Relaxed structures: CaLaSe2

Superlattices of CaLaSe2 and CaLaTe2 were built with (001) interfaces. Each has n planes of Se and then n of Te, and n was varied. Each stands free: its atoms and lattice relaxed, so the two kinds of layer share one in-plane lattice. The two pure crystals are given unstrained, in the same structure.

CaLaSe2 (P4/mmm), relaxed in HSE12:
{"group": "P4/mmm", "cell": {"a": 4.252, "c": 6.03}, "sites": [["Ca", "1a", 0, 0, 0], ["La", "1d", 0.5, 0.5, 0.5], ["Se", "1b", 0, 0, 0.5], ["Se", "1c", 0.5, 0.5, 0]]}

CaLaTeSe (P4/mmm), 1 + 1 superlattice, relaxed in PBEsol:
{"group": "P4/mmm", "cell": {"a": 4.404, "c": 6.09}, "sites": [["Ca", "1a", 0, 0, 0], ["La", "1d", 0.5, 0.5, 0.5], ["Se", "1c", 0.5, 0.5, 0], ["Te", "1b", 0, 0, 0.5]]}

CaLaTeSe (P4/mmm), 1 + 1 superlattice, relaxed in HSE06:
{"group": "P4/mmm", "cell": {"a": 4.45, "c": 6.163}, "sites": [["Ca", "1a", 0, 0, 0], ["La", "1d", 0.5, 0.5, 0.5], ["Se", "1c", 0.5, 0.5, 0], ["Te", "1b", 0, 0, 0.5]]}

CaLaTeSe (P4/mmm), 1 + 1 superlattice, relaxed in HSE12:
{"group": "P4/mmm", "cell": {"a": 4.45, "c": 6.163}, "sites": [["Ca", "1a", 0, 0, 0], ["La", "1d", 0.5, 0.5, 0.5], ["Se", "1c", 0.5, 0.5, 0], ["Te", "1b", 0, 0, 0.5]]}

CaLaTeSe (P4mm), 2 + 2 superlattice, relaxed in PBEsol:
{"group": "P4mm", "cell": {"a": 4.361, "c": 12.307}, "sites": [["Ca", "1a", 0, 0, 0.5124], ["Ca", "1a", 0, 0, 0.9927], ["La", "1b", 0.5, 0.5, 0.2377], ["La", "1b", 0.5, 0.5, 0.7575], ["Se", "1a", 0, 0, 0.7541], ["Se", "1b", 0.5, 0.5, 0.9968], ["Te", "1a", 0, 0, 0.2497], ["Te", "1b", 0.5, 0.5, 0.4991]]}

CaLaTeSe (P4mm), 2 + 2 superlattice, relaxed in HSE06:
{"group": "P4mm", "cell": {"a": 4.409, "c": 12.453}, "sites": [["Ca", "1a", 0, 0, 0.5124], ["Ca", "1a", 0, 0, 0.9926], ["La", "1b", 0.5, 0.5, 0.2373], ["La", "1b", 0.5, 0.5, 0.758], ["Se", "1a", 0, 0, 0.7544], ["Se", "1b", 0.5, 0.5, 0.9965], ["Te", "1a", 0, 0, 0.2491], ["Te", "1b", 0.5, 0.5, 0.4996]]}

CaLaTeSe (P4mm), 2 + 2 superlattice, relaxed in HSE12:
{"group": "P4mm", "cell": {"a": 4.408, "c": 12.455}, "sites": [["Ca", "1a", 0, 0, 0.5124], ["Ca", "1a", 0, 0, 0.9926], ["La", "1b", 0.5, 0.5, 0.2372], ["La", "1b", 0.5, 0.5, 0.7581], ["Se", "1a", 0, 0, 0.7544], ["Se", "1b", 0.5, 0.5, 0.9965], ["Te", "1a", 0, 0, 0.2491], ["Te", "1b", 0.5, 0.5, 0.4997]]}

CaLaTeSe (P4/mmm), 3 + 3 superlattice, relaxed in r2SCAN:
{"group": "P4/mmm", "cell": {"a": 4.44, "c": 18.641}, "sites": [["Ca", "1a", 0, 0, 0], ["Ca", "2g", 0, 0, 0.3419], ["La", "1d", 0.5, 0.5, 0.5], ["La", "2h", 0.5, 0.5, 0.1765], ["Se", "1b", 0, 0, 0.5], ["Se", "2h", 0.5, 0.5, 0.339], ["Te", "1c", 0.5, 0.5, 0], ["Te", "2g", 0, 0, 0.1721]]}

CaLaTeSe (P4/mmm), 3 + 3 superlattice, relaxed in PBEsol:
{"group": "P4/mmm", "cell": {"a": 4.379, "c": 18.368}, "sites": [["Ca", "1a", 0, 0, 0], ["Ca", "2g", 0, 0, 0.3415], ["La", "1d", 0.5, 0.5, 0.5], ["La", "2h", 0.5, 0.5, 0.1761], ["Se", "1b", 0, 0, 0.5], ["Se", "2h", 0.5, 0.5, 0.3385], ["Te", "1c", 0.5, 0.5, 0], ["Te", "2g", 0, 0, 0.1714]]}

CaLaTeSe (P4/mmm), 3 + 3 superlattice, relaxed in HSE06:
{"group": "P4/mmm", "cell": {"a": 4.426, "c": 18.59}, "sites": [["Ca", "1a", 0, 0, 0], ["Ca", "2g", 0, 0, 0.3416], ["La", "1d", 0.5, 0.5, 0.5], ["La", "2h", 0.5, 0.5, 0.1767], ["Se", "1b", 0, 0, 0.5], ["Se", "2h", 0.5, 0.5, 0.339], ["Te", "1c", 0.5, 0.5, 0], ["Te", "2g", 0, 0, 0.1717]]}

CaLaTeSe (P4/mmm), 3 + 3 superlattice, relaxed in HSE12:
{"group": "P4/mmm", "cell": {"a": 4.425, "c": 18.593}, "sites": [["Ca", "1a", 0, 0, 0], ["Ca", "2g", 0, 0, 0.3415], ["La", "1d", 0.5, 0.5, 0.5], ["La", "2h", 0.5, 0.5, 0.1767], ["Se", "1b", 0, 0, 0.5], ["Se", "2h", 0.5, 0.5, 0.3391], ["Te", "1c", 0.5, 0.5, 0], ["Te", "2g", 0, 0, 0.1717]]}

CaLaTeSe (P4mm), 4 + 4 superlattice, relaxed in r2SCAN:
{"group": "P4mm", "cell": {"a": 4.421, "c": 25.03}, "sites": [["Ca", "1a", 0, 0, 0.2482], ["Ca", "1a", 0, 0, 0.5109], ["Ca", "1a", 0, 0, 0.7526], ["Ca", "1a", 0, 0, 0.9911], ["La", "1b", 0.5, 0.5, 0.1145], ["La", "1b", 0.5, 0.5, 0.3759], ["La", "1b", 0.5, 0.5, 0.634], ["La", "1b", 0.5, 0.5, 0.8733], ["Se", "1a", 0, 0, 0.6329], ["Se", "1a", 0, 0, 0.8724], ["Se", "1b", 0.5, 0.5, 0.7533], ["Se", "1b", 0.5, 0.5, 0.9932], ["Te", "1a", 0, 0, 0.1183], ["Te", "1a", 0, 0, 0.3782], ["Te", "1b", 0.5, 0.5, 0.2458], ["Te", "1b", 0.5, 0.5, 0.5056]]}

CaLaTeSe (P4mm), 4 + 4 superlattice, relaxed in PBEsol:
{"group": "P4mm", "cell": {"a": 4.359, "c": 24.666}, "sites": [["Ca", "1a", 0, 0, 0.2488], ["Ca", "1a", 0, 0, 0.5106], ["Ca", "1a", 0, 0, 0.7524], ["Ca", "1a", 0, 0, 0.9915], ["La", "1b", 0.5, 0.5, 0.1147], ["La", "1b", 0.5, 0.5, 0.3753], ["La", "1b", 0.5, 0.5, 0.6335], ["La", "1b", 0.5, 0.5, 0.8733], ["Se", "1a", 0, 0, 0.6324], ["Se", "1a", 0, 0, 0.8724], ["Se", "1b", 0.5, 0.5, 0.7532], ["Se", "1b", 0.5, 0.5, 0.9936], ["Te", "1a", 0, 0, 0.1192], ["Te", "1a", 0, 0, 0.3785], ["Te", "1b", 0.5, 0.5, 0.2456], ["Te", "1b", 0.5, 0.5, 0.5049]]}

CaLaTeSe (P4mm), 4 + 4 superlattice, relaxed in HSE06:
{"group": "P4mm", "cell": {"a": 4.405, "c": 24.971}, "sites": [["Ca", "1a", 0, 0, 0.2487], ["Ca", "1a", 0, 0, 0.5108], ["Ca", "1a", 0, 0, 0.7525], ["Ca", "1a", 0, 0, 0.9914], ["La", "1b", 0.5, 0.5, 0.1143], ["La", "1b", 0.5, 0.5, 0.3756], ["La", "1b", 0.5, 0.5, 0.6338], ["La", "1b", 0.5, 0.5, 0.8733], ["Se", "1a", 0, 0, 0.6327], ["Se", "1a", 0, 0, 0.8724], ["Se", "1b", 0.5, 0.5, 0.7533], ["Se", "1b", 0.5, 0.5, 0.9932], ["Te", "1a", 0, 0, 0.1188], ["Te", "1a", 0, 0, 0.3784], ["Te", "1b", 0.5, 0.5, 0.2456], ["Te", "1b", 0.5, 0.5, 0.5053]]}

CaLaTeSe (P4mm), 4 + 4 superlattice, relaxed in HSE12:
{"group": "P4mm", "cell": {"a": 4.404, "c": 24.977}, "sites": [["Ca", "1a", 0, 0, 0.2486], ["Ca", "1a", 0, 0, 0.5108], ["Ca", "1a", 0, 0, 0.7525], ["Ca", "1a", 0, 0, 0.9914], ["La", "1b", 0.5, 0.5, 0.1143], ["La", "1b", 0.5, 0.5, 0.3757], ["La", "1b", 0.5, 0.5, 0.6337], ["La", "1b", 0.5, 0.5, 0.8733], ["Se", "1a", 0, 0, 0.6328], ["Se", "1a", 0, 0, 0.8724], ["Se", "1b", 0.5, 0.5, 0.7533], ["Se", "1b", 0.5, 0.5, 0.9932], ["Te", "1a", 0, 0, 0.1188], ["Te", "1a", 0, 0, 0.3784], ["Te", "1b", 0.5, 0.5, 0.2456], ["Te", "1b", 0.5, 0.5, 0.5054]]}

CaLaTe2 (P4/mmm), relaxed in PBEsol:
{"group": "P4/mmm", "cell": {"a": 4.485, "c": 6.354}, "sites": [["Ca", "1a", 0, 0, 0], ["La", "1d", 0.5, 0.5, 0.5], ["Te", "1b", 0, 0, 0.5], ["Te", "1c", 0.5, 0.5, 0]]}

CaLaTe2 (P4/mmm), relaxed in HSE06:
{"group": "P4/mmm", "cell": {"a": 4.536, "c": 6.431}, "sites": [["Ca", "1a", 0, 0, 0], ["La", "1d", 0.5, 0.5, 0.5], ["Te", "1b", 0, 0, 0.5], ["Te", "1c", 0.5, 0.5, 0]]}

CaLaTe2 (P4/mmm), relaxed in HSE12:
{"group": "P4/mmm", "cell": {"a": 4.535, "c": 6.432}, "sites": [["Ca", "1a", 0, 0, 0], ["La", "1d", 0.5, 0.5, 0.5], ["Te", "1b", 0, 0, 0.5], ["Te", "1c", 0.5, 0.5, 0]]}
